Relaxed structures: NbWTi2O8

One point defect at a time was put into NbWTi2O8: O vacancy (site 3 of 8); O vacancy (site 4 of 8); Ti vacancy (site 1 of 2). The perfect cell has 24 atoms. Its lattice was held, and the atoms relaxed.

NbWTi2O8 (Pm), relaxed in r2SCAN:
{"group": "Pm", "cell": {"a": 4.765, "b": 2.899, "c": 9.521, "beta": 90.13}, "sites": [["Nb", "1b", 0.0086, 0.5, 0.9934], ["O", "1a", 0.1789, 0, 0.5991], ["O", "1a", 0.2291, 0, 0.1069], ["O", "1a", 0.7881, 0, 0.8908], ["O", "1a", 0.7975, 0, 0.4007], ["O", "1b", 0.2896, 0.5, 0.3577], ["O", "1b", 0.3037, 0.5, 0.8441], ["O", "1b", 0.679, 0.5, 0.6471], ["O", "1b", 0.7202, 0.5, 0.1501], ["Ti", "1a", 0.5009, 0, 0.7439], ["Ti", "1b", 0.9978, 0.5, 0.5079], ["W", "1a", 0.5066, 0, 0.2582]]}

A neutral O vacancy (site 3 of 8) in NbWTi2O8 (Pm), 24-atom cell, relaxed in r2SCAN:
23
Lattice="-4.7655 2.8986 -0.0055 4.7655 2.8986 0.0055 -0.0111 -2.8986 -9.5208" pbc="T T T"
O -1.107 0 -8.497
O 3.667 0 -8.473
O 1.293 -1.466 -8.056
O 1.293 1.466 -8.056
W 2.399 0 -7.175
W -2.421 0 -7.112
O 3.317 1.447 -6.108
O -1.449 1.451 -6.113
O 0.943 0 -5.708
O 0.962 2.899 -5.71
Ti 0.05 1.432 -4.674
Ti -4.715 1.466 -4.679
O -0.892 0 -3.856
O -0.838 2.899 -3.787
O 1.464 1.409 -3.328
O -3.302 1.49 -3.333
Ti 2.292 2.899 -2.552
Ti -2.202 2.899 -2.224
O -1.501 1.286 -1.446
O 3.264 1.613 -1.44
O -3.665 2.899 -0.981
Nb 0.004 1.6 -0.191
Nb 0.004 4.198 -0.191

A neutral O vacancy (site 3 of 8) in NbWTi2O8 (Pm), 24-atom cell, relaxed in LDA:
23
Lattice="-4.7155 2.8654 -0.0083 4.7155 2.8654 0.0083 -0.0166 -2.8654 -9.4213" pbc="T T T"
O -1.057 0 -8.419
O 3.659 0 -8.383
O 1.32 -1.437 -8.044
O 1.32 1.437 -8.044
W -2.39 0 -7.027
W 2.325 0 -7.005
O -1.366 1.431 -6.055
O 3.35 1.434 -6.047
O 0.95 0 -5.64
O 0.963 2.865 -5.626
Ti -4.674 1.422 -4.657
Ti 0.042 1.443 -4.648
O -0.909 0 -3.814
O -0.868 2.865 -3.719
O 1.433 1.381 -3.27
O -3.282 1.484 -3.278
Ti 2.378 2.865 -2.64
Ti -2.194 2.865 -2.275
O -1.547 1.274 -1.41
O 3.169 1.592 -1.402
O -3.694 2.865 -0.992
Nb -0.059 1.446 -0.105
Nb -0.059 4.285 -0.105

A neutral O vacancy (site 4 of 8) in NbWTi2O8 (Pm), 24-atom cell, relaxed in r2SCAN:
23
Lattice="-4.7655 2.8986 -0.0055 4.7655 2.8986 0.0055 -0.0111 -2.8986 -9.5208" pbc="T T T"
O -1.151 0.052 -8.559
O 3.509 0.014 -8.498
O 1.094 -1.53 -8.038
O 1.298 1.472 -7.982
W 2.281 -0.175 -7.075
W -2.434 0.151 -7.108
O 3.239 1.439 -6.131
O -1.351 1.448 -6.042
O 0.922 -0.059 -5.641
O 0.944 2.945 -5.646
Ti 4.598 1.447 -4.765
Ti 0.06 1.442 -4.705
O -0.828 2.879 -3.778
O -0.779 -0.002 -3.729
O 1.569 1.503 -3.382
O -3.093 1.391 -3.241
Ti -2.416 2.975 -2.564
Ti 2.369 2.867 -2.286
O -1.356 4.196 -1.491
O -3.637 2.953 -1.091
O 1.021 2.903 -0.973
Nb -0.07 1.41 -0.071
Nb -0.046 4.571 -0.076

A neutral O vacancy (site 4 of 8) in NbWTi2O8 (Pm), 24-atom cell, relaxed in LDA:
23
Lattice="-4.7155 2.8654 -0.0083 4.7155 2.8654 0.0083 -0.0166 -2.8654 -9.4213" pbc="T T T"
O -1.13 0.06 -8.457
O 3.542 -0.044 -8.406
O 1.129 -1.478 -7.99
O 1.31 1.45 -7.913
W 2.27 -0.122 -6.989
W -2.425 0.146 -6.997
O -1.33 1.435 -5.986
O 3.201 1.44 -6.038
O 0.904 -0.101 -5.577
O 0.909 2.967 -5.592
Ti 0.077 1.439 -4.707
Ti 4.575 1.432 -4.589
O -0.867 2.799 -3.732
O -0.782 0.057 -3.633
O 1.562 1.513 -3.389
O -3.176 1.35 -3.235
Ti -2.465 2.909 -2.563
Ti 2.409 2.802 -2.32
O -1.367 4.107 -1.475
O -3.672 2.936 -1.087
O 1.051 2.87 -0.976
Nb -0.061 1.474 -0.05
Nb -0.043 4.434 -0.092

A neutral Ti vacancy (site 1 of 2) in NbWTi2O8 (Pm), 24-atom cell, relaxed in r2SCAN:
23
Lattice="-4.7655 2.8986 -0.0055 4.7655 2.8986 0.0055 -0.0111 -2.8986 -9.5208" pbc="T T T"
O -0.96 0 -8.481
O 3.807 0 -8.516
O 1.508 -1.464 -8.103
O 1.508 1.464 -8.103
W -2.443 0 -7.002
W 2.329 0 -7.028
O 3.449 1.437 -6.231
O -1.316 1.462 -6.236
O 1.026 0 -5.746
O 1.031 2.899 -5.7
Ti 0.016 1.428 -4.547
Ti 0.016 4.369 -4.547
O -0.916 0 -3.994
O -0.956 2.899 -3.845
O 1.374 1.339 -3.375
O -3.392 1.56 -3.381
Ti -2.47 2.899 -2.538
O -1.44 1.58 -1.407
O -1.44 4.217 -1.407
O -3.855 2.899 -0.953
O 0.914 2.899 -0.79
Nb -0.149 1.466 -0.177
Nb -0.149 4.331 -0.177

A neutral Ti vacancy (site 1 of 2) in NbWTi2O8 (Pm), 24-atom cell, relaxed in LDA:
23
Lattice="-4.7155 2.8654 -0.0083 4.7155 2.8654 0.0083 -0.0166 -2.8654 -9.4213" pbc="T T T"
O -0.962 0 -8.393
O 3.754 0 -8.421
O 1.471 -1.446 -8.025
O 1.471 1.446 -8.025
W 2.305 0 -6.956
W -2.42 0 -6.936
O -1.298 1.443 -6.17
O 3.417 1.423 -6.161
O 1.006 0 -5.673
O 1.007 2.865 -5.634
Ti 0.011 1.411 -4.5
Ti 0.011 4.32 -4.5
O -0.927 0 -3.948
O -0.965 2.865 -3.812
O 1.351 1.331 -3.333
O -3.364 1.534 -3.341
Ti -2.432 2.865 -2.515
O -1.425 1.567 -1.398
O -1.425 4.164 -1.398
O -3.795 2.865 -0.945
O 0.929 2.865 -0.786
Nb -0.131 1.448 -0.173
Nb -0.131 4.283 -0.173
